Relaxed structures: Mo3WSe8

Biaxial strain was applied to Mo3WSe8 in the (010) plane. Positive strain is tensile. Indices refer to the conventional cell of the ordered crystal (Imm2). On the hexagonal axes of the simpler crystal in which W and Mo aren't told apart, (010) is of the type {0001}. The atoms and the rest of the lattice relaxed, so that the only stress is the imposed one.

Mo3WSe8 (Imm2), +1.2% biaxial strain in the (010) plane, relaxed in PBE+D3(BJ) (VASP):
{"group": "Imm2", "cell": {"a": 3.319, "b": 25.355, "c": 5.748}, "sites": [["Mo", "2b", 0, 0.5, 0.6677], ["Mo", "4d", 0, 0.25, 0.3333], ["Se", "4d", 0, 0.0658, 0.3332], ["Se", "4d", 0, 0.1845, 0.6666], ["Se", "4d", 0, 0.3155, 0.6667], ["Se", "4d", 0, 0.4343, 0.3336], ["W", "2a", 0, 0, 0.6656]]}

Mo3WSe8 (Imm2), +2.4% biaxial strain in the (010) plane, relaxed in PBE+D3(BJ) (VASP):
{"group": "Imm2", "cell": {"a": 3.358, "b": 25.238, "c": 5.816}, "sites": [["Mo", "2b", 0, 0.5, 0.3322], ["Mo", "4d", 0, 0.25, 0.6667], ["Se", "4d", 0, 0.0655, 0.6666], ["Se", "4d", 0, 0.1847, 0.3335], ["Se", "4d", 0, 0.3153, 0.3333], ["Se", "4d", 0, 0.4346, 0.6666], ["W", "2a", 0, 0, 0.3344]]}

Mo3WSe8 (Imm2), +3.6% biaxial strain in the (010) plane, relaxed in PBE+D3(BJ) (VASP):
{"group": "Imm2", "cell": {"a": 3.397, "b": 25.125, "c": 5.885}, "sites": [["Mo", "2b", 0, 0.5, 0.6678], ["Mo", "4d", 0, 0.25, 0.3333], ["Se", "4d", 0, 0.0653, 0.3336], ["Se", "4d", 0, 0.1849, 0.6665], ["Se", "4d", 0, 0.3151, 0.6667], ["Se", "4d", 0, 0.4348, 0.3332], ["W", "2a", 0, 0, 0.6655]]}

Mo3WSe8 (Imm2), +3.6% biaxial strain in the (010) plane, other dimensions held, relaxed in PBE+D3(BJ) (VASP):
{"group": "Imm2", "cell": {"a": 3.397, "b": 25.474, "c": 5.885}, "sites": [["Mo", "2b", 0, 0.5, 0.6678], ["Mo", "4d", 0, 0.25, 0.3333], ["Se", "4d", 0, 0.0645, 0.3336], ["Se", "4d", 0, 0.1857, 0.6666], ["Se", "4d", 0, 0.3143, 0.6667], ["Se", "4d", 0, 0.4356, 0.3332], ["W", "2a", 0, 0, 0.6655]]}
